Relaxed structures: TaS2

In a sheet of TaS2, every Ta atom was replaced by Nb or Mo. Each began in the structure of TaS2, and the atoms and the in-plane lattice relaxed within its symmetry.

A sheet of MoS2, held on the lattice of TaS2, relaxed in PBEsol (GPAW):
3
Lattice="3.2985 0 0 -1.6493 2.8566 0 0 0 16.1331" pbc="T T F"
S 0 1.904 6.557
Mo 1.649 0.952 8.067
S 0 1.904 9.576
